Relaxed structures: AlBAs2

A uniaxial stress strained AlBAs2 along [1-100]. Positive strain is tensile. Indices refer to the conventional cell of the ordered crystal (R3m). On the cubic axes of the simpler crystal in which B and Al aren't told apart, [1-100] is of the type <211>. The atoms and the rest of the lattice relaxed, so that the only stress is the imposed one.

AlBAs2 (R3m), relaxed in PBEsol (Quantum ESPRESSO):
{"group": "R3m", "cell": {"a": 3.672, "c": 18.584}, "sites": [["Al", "3a", 0, 0, 0.0013], ["As", "3a", 0, 0, 0.1338], ["As", "3a", 0, 0, 0.6131], ["B", "3a", 0, 0, 0.5018]]}

AlBAs2 (R3m), relaxed in HSE06 (VASP):
{"group": "R3m", "cell": {"a": 3.68, "c": 18.563}, "sites": [["Al", "3a", 0, 0, 0.001], ["As", "3a", 0, 0, 0.1336], ["As", "3a", 0, 0, 0.6135], ["B", "3a", 0, 0, 0.5019]]}

AlBAs2 (R3m), relaxed in CAM-B3LYP (VASP):
{"group": "R3m", "cell": {"a": 3.674, "c": 18.554}, "sites": [["Al", "3a", 0, 0, 0.9994], ["As", "3a", 0, 0, 0.386], ["As", "3a", 0, 0, 0.8668], ["B", "3a", 0, 0, 0.4978]]}

AlBAs2 (R3m), -1% uniaxial strain along [1-100], relaxed in r2SCAN (VASP):
{"group": "Cm", "cell": {"a": 6.336, "b": 3.703, "c": 6.545, "beta": 108.69}, "sites": [["Al", "2a", 0.0017, 0, 0.0028], ["As", "2a", 0.1131, 0.5, 0.8412], ["As", "2a", 0.1333, 0, 0.3998], ["B", "2a", 0.0018, 0.5, 0.5063]]}

AlBAs2 (R3m), -1% uniaxial strain along [1-100], relaxed in PBEsol (Quantum ESPRESSO):
{"group": "Cm", "cell": {"a": 6.297, "b": 3.681, "c": 6.544, "beta": 108.56}, "sites": [["Al", "2a", 0.0022, 0, 0.0045], ["As", "2a", 0.1122, 0.5, 0.8386], ["As", "2a", 0.1338, 0, 0.4014], ["B", "2a", 0.0018, 0.5, 0.5055]]}

AlBAs2 (R3m), -1% uniaxial strain along [1-100], relaxed in HSE06 (VASP):
{"group": "Cm", "cell": {"a": 6.31, "b": 3.687, "c": 6.539, "beta": 108.62}, "sites": [["Al", "2a", 0.0019, 0, 0.0035], ["As", "2a", 0.1128, 0.5, 0.84], ["As", "2a", 0.1336, 0, 0.4008], ["B", "2a", 0.0017, 0.5, 0.5057]]}

AlBAs2 (R3m), -1% uniaxial strain along [1-100], relaxed in CAM-B3LYP (VASP):
{"group": "Cm", "cell": {"a": 6.299, "b": 3.681, "c": 6.534, "beta": 108.61}, "sites": [["Al", "2a", 0.0016, 0, 0.0025], ["As", "2a", 0.1133, 0.5, 0.8415], ["As", "2a", 0.1332, 0, 0.3996], ["B", "2a", 0.0019, 0.5, 0.5065]]}

AlBAs2 (R3m), -2% uniaxial strain along [1-100], relaxed in r2SCAN (VASP):
{"group": "Cm", "cell": {"a": 6.272, "b": 3.712, "c": 6.54, "beta": 108.35}, "sites": [["Al", "2a", 0.0027, 0, 0.0033], ["As", "2a", 0.1123, 0.5, 0.8407], ["As", "2a", 0.1333, 0, 0.3998], ["B", "2a", 0.0017, 0.5, 0.5063]]}

AlBAs2 (R3m), -2% uniaxial strain along [1-100], relaxed in PBEsol (Quantum ESPRESSO):
{"group": "Cm", "cell": {"a": 6.234, "b": 3.691, "c": 6.54, "beta": 108.21}, "sites": [["Al", "2a", 0.0031, 0, 0.005], ["As", "2a", 0.1113, 0.5, 0.8381], ["As", "2a", 0.1338, 0, 0.4013], ["B", "2a", 0.0018, 0.5, 0.5055]]}

AlBAs2 (R3m), -2% uniaxial strain along [1-100], relaxed in HSE06 (VASP):
{"group": "Cm", "cell": {"a": 6.246, "b": 3.696, "c": 6.534, "beta": 108.28}, "sites": [["Al", "2a", 0.0029, 0, 0.004], ["As", "2a", 0.1119, 0.5, 0.8395], ["As", "2a", 0.1335, 0, 0.4008], ["B", "2a", 0.0017, 0.5, 0.5057]]}

AlBAs2 (R3m), -2% uniaxial strain along [1-100], relaxed in CAM-B3LYP (VASP):
{"group": "Cm", "cell": {"a": 6.235, "b": 3.69, "c": 6.53, "beta": 108.27}, "sites": [["Al", "2a", 0.0025, 0, 0.003], ["As", "2a", 0.1125, 0.5, 0.841], ["As", "2a", 0.1331, 0, 0.3996], ["B", "2a", 0.0018, 0.5, 0.5064]]}

AlBAs2 (R3m), -3% uniaxial strain along [1-100], relaxed in r2SCAN (VASP):
{"group": "Cm", "cell": {"a": 6.208, "b": 3.723, "c": 6.535, "beta": 108.0}, "sites": [["Al", "2a", 0.0036, 0, 0.0038], ["As", "2a", 0.1113, 0.5, 0.8402], ["As", "2a", 0.1333, 0, 0.3998], ["B", "2a", 0.0018, 0.5, 0.5062]]}

AlBAs2 (R3m), -3% uniaxial strain along [1-100], relaxed in PBEsol (Quantum ESPRESSO):
{"group": "Cm", "cell": {"a": 6.17, "b": 3.702, "c": 6.533, "beta": 107.8}, "sites": [["Al", "2a", 0.0041, 0, 0.0057], ["As", "2a", 0.1102, 0.5, 0.8375], ["As", "2a", 0.1337, 0, 0.4013], ["B", "2a", 0.002, 0.5, 0.5055]]}

AlBAs2 (R3m), -3% uniaxial strain along [1-100], relaxed in HSE06 (VASP):
{"group": "Cm", "cell": {"a": 6.182, "b": 3.706, "c": 6.529, "beta": 107.92}, "sites": [["Al", "2a", 0.0038, 0, 0.0045], ["As", "2a", 0.1111, 0.5, 0.839], ["As", "2a", 0.1333, 0, 0.4008], ["B", "2a", 0.0017, 0.5, 0.5057]]}

AlBAs2 (R3m), -3% uniaxial strain along [1-100], relaxed in CAM-B3LYP (VASP):
{"group": "Cm", "cell": {"a": 6.172, "b": 3.699, "c": 6.525, "beta": 107.92}, "sites": [["Al", "2a", 0.0035, 0, 0.0034], ["As", "2a", 0.1117, 0.5, 0.8406], ["As", "2a", 0.133, 0, 0.3995], ["B", "2a", 0.0018, 0.5, 0.5065]]}

AlBAs2 (R3m), -3% uniaxial strain along [1-100], other dimensions held, relaxed in r2SCAN (VASP):
{"group": "Cm", "cell": {"a": 6.208, "b": 3.695, "c": 6.528, "beta": 108.48}, "sites": [["Al", "2a", 0.0041, 0, 0.0043], ["As", "2a", 0.1118, 0.5, 0.84], ["As", "2a", 0.1326, 0, 0.3998], ["B", "2a", 0.0014, 0.5, 0.5059]]}

AlBAs2 (R3m), -3% uniaxial strain along [1-100], other dimensions held, relaxed in PBEsol (Quantum ESPRESSO):
{"group": "Cm", "cell": {"a": 6.17, "b": 3.672, "c": 6.527, "beta": 108.37}, "sites": [["Al", "2a", 0.0049, 0, 0.0061], ["As", "2a", 0.1108, 0.5, 0.8374], ["As", "2a", 0.1328, 0, 0.4014], ["B", "2a", 0.0014, 0.5, 0.5051]]}

AlBAs2 (R3m), -3% uniaxial strain along [1-100], other dimensions held, relaxed in HSE06 (VASP):
{"group": "Cm", "cell": {"a": 6.182, "b": 3.68, "c": 6.521, "beta": 108.42}, "sites": [["Al", "2a", 0.0045, 0, 0.005], ["As", "2a", 0.1116, 0.5, 0.8389], ["As", "2a", 0.1326, 0, 0.4008], ["B", "2a", 0.0013, 0.5, 0.5053]]}

AlBAs2 (R3m), -3% uniaxial strain along [1-100], other dimensions held, relaxed in CAM-B3LYP (VASP):
{"group": "Cm", "cell": {"a": 6.172, "b": 3.673, "c": 6.517, "beta": 108.4}, "sites": [["Al", "2a", 0.004, 0, 0.0039], ["As", "2a", 0.1121, 0.5, 0.8404], ["As", "2a", 0.1324, 0, 0.3996], ["B", "2a", 0.0015, 0.5, 0.5061]]}
